Relaxed structures: RhNiCu2

Films of RhNiCu2 with (11-20) faces were cut to different thicknesses. Each has the bulk's composition, and bare surfaces. The in-plane lattice was held at the bulk's, and all atoms relaxed.

The (11-20) surface of RhNiCu2 (R-3m), 3.9 Å film, spin-polarized, relaxed in r2SCAN:
12
Lattice="8.4189 -0.0002 0 -0.7925 4.4036 0 0 0 15.5711" pbc="T T F"
Rh 4.209 0 6.545
Cu 1.832 1.077 6.575
Cu 5.794 3.327 6.575
Ni -0.396 2.202 6.669
Ni 0 0 7.786
Cu 6.173 1.119 7.786
Rh 3.813 2.202 7.786
Cu 1.453 3.284 7.786
Ni -0.396 2.202 8.902
Rh 4.209 0 9.026
Cu 1.832 1.077 8.997
Cu 5.794 3.327 8.997

The (11-20) surface of RhNiCu2 (R-3m), 3.9 Å film, spin-polarized, relaxed in PBEsol:
12
Lattice="8.3805 0 0 -0.7888 4.3828 0 0 0 15.5711" pbc="T T F"
Rh 4.19 0 6.56
Cu 1.831 1.073 6.576
Cu 5.761 3.31 6.576
Ni -0.394 2.191 6.673
Ni 0 0 7.786
Cu 6.147 1.115 7.786
Rh 3.796 2.191 7.786
Cu 1.445 3.268 7.786
Ni -0.394 2.191 8.898
Rh 4.19 0 9.011
Cu 1.831 1.073 8.995
Cu 5.761 3.31 8.995

The (11-20) surface of RhNiCu2 (R-3m), 5.1 Å film, spin-polarized, relaxed in r2SCAN:
16
Lattice="8.4189 -0.0002 0 -0.7925 4.4036 0 0 0 16.8567" pbc="T T F"
Rh 4.209 0 6.486
Cu 1.825 1.097 6.616
Cu 5.801 3.306 6.616
Ni -0.396 2.202 6.742
Cu 6.168 1.084 7.734
Rh 3.813 2.202 7.717
Cu 1.459 3.319 7.734
Ni 0 0 7.796
Rh 4.209 0 9.14
Cu 1.855 1.117 9.123
Ni -0.396 2.202 9.061
Cu 5.771 3.286 9.123
Ni 0 0 10.114
Cu 6.197 1.104 10.241
Cu 1.429 3.299 10.241
Rh 3.813 2.202 10.371

The (11-20) surface of RhNiCu2 (R-3m), 5.1 Å film, spin-polarized, relaxed in PBEsol:
16
Lattice="8.3805 0 0 -0.7888 4.3828 0 0 0 16.8567" pbc="T T F"
Rh 4.19 0 6.509
Cu 1.826 1.093 6.607
Cu 5.766 3.29 6.607
Ni -0.394 2.191 6.752
Cu 6.141 1.085 7.749
Rh 3.796 2.191 7.732
Cu 1.45 3.298 7.749
Ni 0 0 7.764
Rh 4.19 0 9.125
Cu 1.845 1.107 9.108
Ni -0.394 2.191 9.092
Cu 5.747 3.276 9.108
Ni 0 0 10.105
Cu 6.16 1.098 10.25
Rh 3.796 2.191 10.347
Cu 1.431 3.284 10.25

The (11-20) surface of RhNiCu2 (R-3m), 6.4 Å film, spin-polarized, relaxed in r2SCAN:
20
Lattice="8.4189 -0.0002 0 -0.7925 4.4036 0 0 0 18.1422" pbc="T T F"
Rh 4.209 0 6.503
Cu 1.808 1.072 6.592
Cu 5.819 3.332 6.592
Ni -0.396 2.202 6.751
Rh 3.813 2.202 7.659
Ni 0 0 7.811
Cu 6.171 1.102 7.764
Cu 1.455 3.301 7.764
Rh 4.209 0 9.071
Cu 1.846 1.116 9.071
Ni -0.396 2.202 9.071
Cu 5.78 3.287 9.071
Ni 0 0 10.331
Cu 6.171 1.102 10.378
Cu 1.455 3.301 10.378
Rh 3.813 2.202 10.483
Ni -0.396 2.202 11.391
Rh 4.209 0 11.639
Cu 1.808 1.072 11.55
Cu 5.819 3.332 11.55

The (11-20) surface of RhNiCu2 (R-3m), 6.4 Å film, spin-polarized, relaxed in PBEsol:
20
Lattice="8.3805 0 0 -0.7888 4.3828 0 0 0 18.1422" pbc="T T F"
Rh 4.19 0 6.515
Cu 1.808 1.074 6.608
Cu 5.784 3.309 6.608
Ni -0.394 2.191 6.764
Rh 3.796 2.191 7.698
Ni 0 0 7.82
Cu 6.145 1.092 7.769
Cu 1.447 3.291 7.769
Rh 4.19 0 9.071
Cu 1.833 1.109 9.071
Ni -0.394 2.191 9.071
Cu 5.758 3.274 9.071
Ni 0 0 10.322
Cu 6.145 1.092 10.374
Rh 3.796 2.191 10.444
Cu 1.447 3.291 10.374
Ni -0.394 2.191 11.379
Cu 1.808 1.074 11.534
Cu 5.784 3.309 11.534
Rh 4.19 0 11.627

The (11-20) surface of RhNiCu2 (R-3m), 7.7 Å film, spin-polarized, relaxed in r2SCAN:
24
Lattice="8.4189 -0.0002 0 -0.7925 4.4036 0 0 0 19.4278" pbc="T T F"
Rh 4.209 0 6.477
Cu 1.813 1.067 6.631
Cu 5.814 3.336 6.631
Ni -0.396 2.202 6.781
Rh 3.813 2.202 7.71
Ni 0 0 7.849
Cu 6.173 1.107 7.757
Cu 1.454 3.296 7.757
Rh 4.209 0 9.009
Cu 1.839 1.112 9.106
Ni -0.396 2.202 9.098
Cu 5.788 3.292 9.106
Ni 0 0 10.33
Cu 6.184 1.09 10.322
Cu 1.443 3.314 10.322
Rh 3.813 2.202 10.418
Ni -0.396 2.202 11.579
Rh 4.209 0 11.718
Cu 1.85 1.095 11.671
Cu 5.776 3.309 11.671
Ni 0 0 12.647
Cu 6.21 1.134 12.797
Cu 1.416 3.269 12.797
Rh 3.813 2.202 12.951

The (11-20) surface of RhNiCu2 (R-3m), 7.7 Å film, spin-polarized, relaxed in PBEsol:
24
Lattice="8.3805 0 0 -0.7888 4.3828 0 0 0 19.4278" pbc="T T F"
Rh 4.19 0 6.495
Cu 1.808 1.063 6.637
Cu 5.783 3.32 6.637
Ni -0.394 2.191 6.78
Rh 3.796 2.191 7.728
Cu 6.145 1.102 7.768
Cu 1.446 3.281 7.768
Ni 0 0 7.865
Rh 4.19 0 9.017
Cu 1.832 1.106 9.106
Ni -0.394 2.191 9.101
Cu 5.76 3.277 9.106
Ni 0 0 10.327
Cu 6.154 1.085 10.322
Cu 1.438 3.298 10.322
Rh 3.796 2.191 10.411
Ni -0.394 2.191 11.563
Rh 4.19 0 11.7
Cu 1.841 1.089 11.659
Cu 5.751 3.294 11.659
Ni 0 0 12.648
Cu 6.178 1.129 12.791
Cu 1.414 3.254 12.791
Rh 3.796 2.191 12.932
